Computed properties of InB2AlP4 (Amm2)

InB2AlP4 was built from InGa2AlP4 (Amm2; itself made from GaAlP2 by substitution) by replacing Ga by B.

How was it computed?
We optimised the atoms and lattice with plane-wave r2SCAN in our DFT code, keeping the symmetry. We then ran the hybrid PBEsol0 (our DFT code) on the result. For comparison we relaxed it with PBEsol (our DFT code).

Computing times, on virtual CPUs of a shared Intel Xeon (Granite Rapids) server
Method | k-points | One run
r2SCAN (our DFT code) | 6×3×3 | 2.9 min on 1 CPU
r2SCAN (VASP) | 6×3×3 | not given
PBEsol (our DFT code) | 6×3×3 | 82 s on 1 CPU
SCAN (VASP) | 6×3×3 | not given
PBEsol0 (our DFT code) | 4×2×2 | 5 min on 1 CPU
One run is the wall time to compute the 16-atom cell from scratch, at fixed geometry with those k-points, plus any analysis of its bands, orbitals and charges, which differs between methods.

The formation energy's elemental references include orthorhombic P.

Where are the atoms?
data_InB2AlP4
_symmetry_space_group_name_H-M 'Amm2'
_symmetry_Int_Tables_number 38
_cell_length_a 3.539
_cell_length_b 7.085
_cell_length_c 21.518
_cell_angle_alpha 90
_cell_angle_beta 90
_cell_angle_gamma 90
loop_
_atom_site_label
_atom_site_fract_x
_atom_site_fract_y
_atom_site_fract_z
Al1 0.5 0 0.1231
Al2 0.5 0 0.3762
P1 0 0 0.7057
P2 0.5 0.2428 0.05
P3 0 0 0.1947
P4 0 0 0.9522
P5 0.5 0.2337 0.3
P6 0 0 0.4477
B1 0 0.2436 0.2501
B2 0 0.2481 0
In1 0.5 0 0.6268
In2 0.5 0 0.8732

What is known of its stability?
At 0 K, PBEsol finds no imaginary vibration at the zone centre.

What does the calculation predict?
Property | Method and value
Band gap (eV) | r2SCAN gives 0.66, PBEsol0 gives 1.76, PBEsol gives 0.30
Formation energy (eV/atom) | r2SCAN gives −0.167, PBEsol gives −0.090
Volume per atom (Å³) | r2SCAN gives 16.86, PBEsol gives 16.59
Bulk modulus (GPa) | PBEsol gives 108

In r2SCAN the gap is direct; the valence edge is mainly P p; the conduction edge is mainly B p and P s.